Relaxed structures: SiS2

One point defect at a time was put into SiS2: Si vacancy; S vacancy; Si interstitial. The perfect cell has 30 atoms. Its lattice was held, and the atoms relaxed.

SiS2 (I-42d), relaxed in PBE (GPAW):
{"group": "I-42d", "cell": {"a": 5.641, "c": 8.727}, "sites": [["S", "8d", 0.2153, 0.75, 0.125], ["Si", "4a", 0, 0, 0]]}

A neutral Si vacancy in SiS2 (I-42d), 30-atom cell, relaxed in PBE (GPAW):
{"group": "I-4", "cell": {"a": 12.614, "c": 8.727}, "sites": [["S", "8g", 0.0238, 0.4186, 0.9176], ["S", "8g", 0.033, 0.8594, 0.1294], ["S", "8g", 0.0538, 0.8192, 0.6522], ["S", "8g", 0.0595, 0.3279, 0.3627], ["S", "8g", 0.2292, 0.2625, 0.0905], ["Si", "2a", 0, 0, 0], ["Si", "8g", 0.0828, 0.6865, 0.496], ["Si", "8g", 0.1106, 0.1918, 0.2391]]}

A neutral S vacancy in SiS2 (I-42d), 30-atom cell, relaxed in PBE (GPAW):
29
Lattice="0 0 -8.7269 2.8206 8.4617 -4.3634 8.4617 -2.8206 -4.3634" pbc="T T T"
S 9.874 4.099 -14.218
Si 8.503 2.864 -13.09
S 7.632 -1.371 -12.43
S 9.763 1.503 -11.979
S 7.29 4.244 -11.956
S 4.154 6.989 -12.021
Si 8.549 -0.006 -11.033
Si 2.819 5.685 -10.933
Si 8.52 5.66 -10.89
S 6.973 1.106 -10.03
S 10.031 4.447 -9.936
S 4.227 4.454 -9.839
S 4.08 -1.235 -9.722
S 7.121 6.845 -9.725
Si 5.597 -0.021 -8.783
Si 5.633 5.647 -8.703
S 6.851 -1.379 -7.674
S 4.437 1.413 -7.653
S 6.812 4.233 -7.577
S 4.314 6.971 -7.62
Si 5.628 2.791 -6.491
S 1.378 1.589 -5.452
S 7.085 1.612 -5.421
S 4.225 3.92 -5.295
Si 2.691 2.801 -4.251
S 1.527 4.353 -3.313
S 3.635 1.448 -2.859
Si 2.437 -0.097 -1.888
Si 0.395 -0.08 -0.3

A neutral Si interstitial in SiS2 (I-42d), 30-atom cell, relaxed in PBE (GPAW):
31
Lattice="0 0 -8.7269 2.8206 8.4617 -4.3634 8.4617 -2.8206 -4.3634" pbc="T T T"
S 10.027 3.869 -14.176
Si 8.4 2.649 -13.372
Si 8.466 -2.774 -13.011
S 7.276 4.39 -12.959
S 4.153 7.127 -12.017
S 7.23 -1.446 -11.855
S 9.51 1.498 -11.896
Si 2.967 5.648 -11.026
Si 6.891 3.769 -10.858
Si 8.433 -0.04 -10.8
Si 8.208 5.712 -10.442
S 4.588 4.551 -9.975
S 4.129 -1.21 -9.809
S 1.341 1.326 -9.76
S 9.825 4.482 -9.602
S 7.074 1.03 -9.537
Si 5.549 -0.146 -8.588
Si 5.668 5.824 -8.52
S 4.34 1.386 -7.665
S 6.817 4.231 -7.595
S 6.621 -1.594 -7.455
S 4.291 7.088 -7.468
Si 5.634 2.714 -6.581
S 7.094 1.352 -5.743
S 4.238 3.951 -5.49
S 1.435 1.554 -5.433
S 4.313 -1.294 -4.901
Si 2.836 2.781 -4.374
S 1.693 4.258 -3.32
S 4.011 1.47 -3.146
Si 2.735 0.078 -2.09
